Relaxed structures: YScTi2O7

A uniaxial stress strained YScTi2O7 along [100]. Positive strain is tensile. Indices refer to the conventional cell of the ordered crystal (C2). The atoms and the rest of the lattice relaxed, so that the only stress is the imposed one.

YScTi2O7 (C2), -2% uniaxial strain along [100], relaxed in PBEsol (VASP):
{"group": "C2", "cell": {"a": 6.382, "b": 9.212, "c": 5.215, "beta": 100.5}, "sites": [["O", "2b", 0, 0.0211, 0.5], ["O", "4c", 0.0702, 0.4993, 0.275], ["O", "4c", 0.2122, 0.83, 0.2076], ["O", "4c", 0.2422, 0.1634, 0.1933], ["Sc", "2a", 0, 0.6845, 0], ["Ti", "4c", 0.2472, 0.4997, 0.6064], ["Y", "2a", 0, 0.3097, 0]]}

YScTi2O7 (C2), -1% uniaxial strain along [100], relaxed in PBEsol (VASP):
{"group": "C2", "cell": {"a": 6.447, "b": 9.152, "c": 5.198, "beta": 100.34}, "sites": [["O", "2b", 0, 0.021, 0.5], ["O", "4c", 0.0705, 0.4992, 0.274], ["O", "4c", 0.2137, 0.8297, 0.2083], ["O", "4c", 0.2442, 0.1641, 0.1954], ["Sc", "2a", 0, 0.6852, 0], ["Ti", "4c", 0.2476, 0.4998, 0.6037], ["Y", "2a", 0, 0.3082, 0]]}

YScTi2O7 (C2), +1% uniaxial strain along [100], relaxed in PBEsol (VASP):
{"group": "C2", "cell": {"a": 6.577, "b": 9.029, "c": 5.167, "beta": 100.08}, "sites": [["O", "2b", 0, 0.0214, 0.5], ["O", "4c", 0.0716, 0.4991, 0.2722], ["O", "4c", 0.2163, 0.8291, 0.2096], ["O", "4c", 0.2477, 0.1655, 0.199], ["Sc", "2a", 0, 0.6863, 0], ["Ti", "4c", 0.2489, 0.5, 0.5983], ["Y", "2a", 0, 0.3051, 0]]}

YScTi2O7 (C2), +2% uniaxial strain along [100], relaxed in PBEsol (VASP):
{"group": "C2", "cell": {"a": 6.642, "b": 8.969, "c": 5.152, "beta": 100.01}, "sites": [["O", "2b", 0, 0.022, 0.5], ["O", "4c", 0.0725, 0.499, 0.2712], ["O", "4c", 0.2174, 0.8288, 0.2102], ["O", "4c", 0.2494, 0.166, 0.2004], ["Sc", "2a", 0, 0.6868, 0], ["Ti", "4c", 0.2499, 0.5001, 0.5959], ["Y", "2a", 0, 0.3036, 0]]}

YScTi2O7 (C2), +2% uniaxial strain along [100], other dimensions held, relaxed in PBEsol (VASP):
{"group": "C2", "cell": {"a": 6.642, "b": 9.089, "c": 5.186, "beta": 100.38}, "sites": [["O", "2b", 0, 0.0201, 0.5], ["O", "4c", 0.0728, 0.4995, 0.2732], ["O", "4c", 0.2163, 0.8304, 0.2078], ["O", "4c", 0.2466, 0.1638, 0.1956], ["Sc", "2a", 0, 0.6859, 0], ["Ti", "4c", 0.249, 0.0002, 0.4007], ["Y", "2a", 0, 0.3063, 0]]}
